Computed properties of Sc3YIn2Ga3P9 (P31m)

This crystal was derived from ScInAlN3 (P3m1; itself made from ScN by substitution) by replacing 33.3% of the In by Y in an ordered pattern, then replacing Al by Ga, then replacing N by P.

We optimised the atoms and lattice with plane-wave PBEsol in VASP, keeping the symmetry. For comparison we relaxed it with the machine-learned potential MACE-MPA-0.

Computing times, on virtual CPUs of a shared server
Method | k-points | One run
PBEsol (VASP) | 6×6×4 | 2.9 min on 6 CPUs
MACE-MPA-0 | n/a | under 1 s on 1 CPU
One run is the wall time to compute the 18-atom cell from scratch, at fixed geometry with those k-points, plus any analysis of its bands, orbitals and charges, which differs between methods.

The density of states is a broadened average over interpolated bands, and can be 20% or more from the value at the Fermi level itself. The formation energy's elemental references include orthorhombic P.

The crystal is trigonal (P31m). Its primitive cell in POSCAR format:
Sc3YIn2Ga3P9
1.0
5.6 0 -3.2332
0 0 -6.4664
0 9.2804 0
P Ga Sc Y In
9 3 3 1 2
Direct
0 0.6625 0.1783
0.3375 0 0.1783
0.6625 0.3375 0.1783
0 0 0.5134
0.3333 0.3333 0.5074
0.6667 0.6667 0.5074
0.3407 0.6593 0.8103
0.6593 0 0.8103
0 0.3407 0.8103
0 0.6666 0.6624
0.3334 0 0.6624
0.6666 0.3334 0.6624
0.3321 0.6679 0.3423
0.6679 0 0.3423
0 0.3321 0.3423
0 0 0.9982
0.3333 0.3333 0.9969
0.6667 0.6667 0.9969

Property | Method and value
Formation energy (eV/atom) | PBEsol gives −0.593, MACE-MPA-0 gives −0.585
Volume per atom (Å³) | PBEsol gives 18.67, MACE-MPA-0 gives 19.15
Bulk modulus (GPa) | MACE-MPA-0 gives 90
Density of states within 0.4 eV of E_F (states/eV per atom) | PBEsol gives 0.30

It has no band gap in PBEsol.

At 0 K, MACE-MPA-0 finds no imaginary vibration in a supercell of 72 atoms.